Relaxed structures: BaAu2VSe4

In BaAu2VSe4, the spins of the V atoms were started parallel, alternating in sign from one plane of V to the next, or absent. Indices refer to the conventional cell of the ordered crystal (I222). The atoms, the lattice and the sizes of the moments relaxed in each state.

BaAu2VSe4 (I222), spins alternating (001) planes, relaxed in PBEsol:
{"group": "I222", "cell": {"a": 6.419, "b": 7.795, "c": 8.297}, "sites": [["Au", "4j", 0, 0.5, 0.1679], ["Ba", "2a", 0, 0, 0], ["Se", "8k", 0.1898, 0.1844, 0.3305], ["V", "2c", 0, 0, 0.5]]}

BaAu2VSe4 (started in I222), spins alternating (110) planes, relaxed in PBEsol:
{"group": "C2", "cell": {"a": 10.082, "b": 8.289, "c": 6.443, "beta": 129.71}, "sites": [["Au", "2b", 0, 0.3317, 0.5], ["Au", "2b", 0, 0.6688, 0.5], ["Ba", "2a", 0, 0.9996, 0], ["Se", "4c", 0.1848, 0.3308, 0.3745], ["Se", "4c", 0.1849, 0.6691, 0.9948], ["V", "2a", 0, 0.5, 0]]}

BaAu2VSe4 (I222), no spin, relaxed in PBEsol:
{"group": "I222", "cell": {"a": 6.373, "b": 7.911, "c": 8.206}, "sites": [["Au", "4j", 0, 0.5, 0.172], ["Ba", "2a", 0, 0, 0], ["Se", "8k", 0.1892, 0.1827, 0.3316], ["V", "2c", 0, 0, 0.5]]}
